Relaxed structures: BaNbO3

The amount of Zr in BaNbO3 was varied, by putting it in place of one Nb atom in cells of 35 and 20 atoms. In each cell the atoms and the lattice relaxed.

Zr substituting for Nb in BaNbO3 (Pm-3m), 14.3% Zr, relaxed in r2SCAN (our DFT code):
{"group": "R-3", "cell": {"a": 15.395, "c": 7.127}, "sites": [["Ba", "3a", 0, 0, 0], ["Ba", "18f", 0.0477, 0.2382, 0.6669], ["Nb", "18f", 0.0483, 0.2396, 0.1644], ["O", "9e", 0, 0.5, 0], ["O", "18f", 0.0241, 0.6196, 0.3352], ["O", "18f", 0.0246, 0.1217, 0.3296], ["O", "18f", 0.0714, 0.8562, 0], ["Zr", "3b", 0, 0, 0.5]]}

Zr substituting for Nb in BaNbO3 (Pm-3m), 14.3% Zr, relaxed in PBEsol (our DFT code):
{"group": "R-3", "cell": {"a": 15.295, "c": 7.08}, "sites": [["Ba", "3a", 0, 0, 0], ["Ba", "18f", 0.0476, 0.2381, 0.6667], ["Nb", "18f", 0.0483, 0.2396, 0.1643], ["O", "9e", 0, 0.5, 0], ["O", "18f", 0.0242, 0.6197, 0.3356], ["O", "18f", 0.0246, 0.1218, 0.3294], ["O", "18f", 0.0713, 0.8562, 0], ["Zr", "3b", 0, 0, 0.5]]}

Zr substituting for Nb in BaNbO3 (Pm-3m), 14.3% Zr, relaxed in HSE06 (our DFT code):
{"group": "R-3", "cell": {"a": 15.325, "c": 7.094}, "sites": [["Ba", "3a", 0, 0, 0], ["Ba", "18f", 0.0477, 0.2383, 0.6671], ["Nb", "18f", 0.0484, 0.2398, 0.164], ["O", "9e", 0, 0.5, 0], ["O", "18f", 0.024, 0.6194, 0.3346], ["O", "18f", 0.0247, 0.1219, 0.3296], ["O", "18f", 0.0711, 0.8561, 0.9998], ["Zr", "3b", 0, 0, 0.5]]}

Zr substituting for Nb in BaNbO3 (Pm-3m), 25% Zr, relaxed in r2SCAN (our DFT code):
{"group": "Im-3m", "cell": {"a": 8.252}, "sites": [["Ba", "8c", 0.25, 0.25, 0.25], ["Nb", "6b", 0, 0, 0.5], ["O", "12d", 0, 0.25, 0.5], ["O", "12e", 0, 0, 0.2545], ["Zr", "2a", 0, 0, 0]]}

Zr substituting for Nb in BaNbO3 (Pm-3m), 25% Zr, relaxed in PBEsol (our DFT code):
{"group": "Im-3m", "cell": {"a": 8.199}, "sites": [["Ba", "8c", 0.25, 0.25, 0.25], ["Nb", "6b", 0, 0, 0.5], ["O", "12d", 0, 0.25, 0.5], ["O", "12e", 0, 0, 0.2546], ["Zr", "2a", 0, 0, 0]]}

Zr substituting for Nb in BaNbO3 (Pm-3m), 25% Zr, relaxed in TM (VASP):
{"group": "Im-3m", "cell": {"a": 8.252}, "sites": [["Ba", "8c", 0.25, 0.25, 0.25], ["Nb", "6b", 0, 0, 0.5], ["O", "12d", 0, 0.25, 0.5], ["O", "12e", 0, 0, 0.2545], ["Zr", "2a", 0, 0, 0]]}

Zr substituting for Nb in BaNbO3 (Pm-3m), 25% Zr, relaxed in HSE06 (our DFT code):
{"group": "Im-3m", "cell": {"a": 8.216}, "sites": [["Ba", "8c", 0.25, 0.25, 0.25], ["Nb", "6b", 0, 0, 0.5], ["O", "12d", 0, 0.25, 0.5], ["O", "12e", 0, 0, 0.2547], ["Zr", "2a", 0, 0, 0]]}
